Trigonal BaCdO2 from first principles

BaCdO2 was modelled from MgCdO2 (R-3m) by replacing Mg by Ba.

r2SCAN: meta-GGA DFT (VASP), gave the structure
HSE06: hybrid DFT (VASP), at the r2SCAN geometry
PBEsol: plane-wave DFT (Quantum ESPRESSO), relaxed for itself
SevenNet-l3i5: machine-learned potential, relaxed for itself

Computing times, on virtual CPUs of a shared Intel Xeon server
Method | k-points | One run
r2SCAN (VASP) | 11×11×11 | not given
PBEsol (Quantum ESPRESSO) | 11×11×11 | 2.3 min on 4 CPUs
mBJ (VASP) | 11×11×11 | not given
rMGGAC (VASP) | 11×11×11 | not given
B3PW91 (VASP) | 6×6×6 | not given
HSE06 (VASP) | 6×6×6 | not given
SevenNet-l3i5 | n/a | under 1 s on 1 CPU
One run is the wall time to compute the 4-atom cell from scratch, at fixed geometry with those k-points, plus any analysis of its bands, orbitals and charges, which differs between methods.

A machine-learned potential finds that this structure, once disturbed, distorts and gains at least 57 meV per atom.

Property | r2SCAN | HSE06 | PBEsol | SevenNet-l3i5
Band gap (eV) | 2.11 | 2.94 | 1.51 | n/a
Formation energy (eV/atom) | −1.957 | n/a | −1.748 | −1.692
Volume per atom (Å³) | 16.64 | n/a | 16.32 | 17.31
Bulk modulus (GPa) | n/a | n/a | 100 | n/a
Harmonic-mean electron mass (m_e) | 0.300 | n/a | 0.266 | n/a
Harmonic-mean hole mass (m_e) | 0.93 | n/a | 0.89 | n/a

In r2SCAN the gap is indirect; the valence edge is mainly O p; the conduction edge is mainly Cd s and O s.

At 0 K, PBEsol finds no imaginary vibration at the zone centre, though SevenNet-l3i5 finds it unstable against strain.

The crystal is trigonal (R-3m). Its primitive cell in JSON:
{"lattice_angstrom": [[-1.8261, 3.163, 0.0], [1.8261, 3.163, 0.0], [-1.8261, -1.0543, -5.763]], "species": ["O", "O", "Ba", "Cd"], "fractional": [[0.2392, 0.5216, 0.2824], [0.7608, 0.4784, 0.7176], [0.0, 0.0, 0.0], [0.5, 0.0, 0.5]]}

Ba has 6 O at 2.66 Å; Cd has 6 O at 2.45 Å.